Relaxed structures: InGa5N6

In InGa5N6, every N atom was replaced by P or As. Each began in the structure of InGa5N6, and the atoms and the lattice relaxed within its symmetry.

InGa5N6 (P3m1), relaxed in PBEsol (Quantum ESPRESSO):
{"group": "P3m1", "cell": {"a": 3.236, "c": 15.904}, "sites": [["Ga", "1a", 0, 0, 0.5048], ["Ga", "1a", 0, 0, 0.8288], ["Ga", "1c", "2/3", "1/3", 0.3428], ["Ga", "1c", "2/3", "1/3", 0.6667], ["Ga", "1c", "2/3", "1/3", 0.9906], ["In", "1a", 0, 0, 0.1675], ["N", "1a", 0, 0, 0.3036], ["N", "1a", 0, 0, 0.6274], ["N", "1a", 0, 0, 0.9514], ["N", "1c", "2/3", "1/3", 0.1116], ["N", "1c", "2/3", "1/3", 0.4655], ["N", "1c", "2/3", "1/3", 0.7894]]}
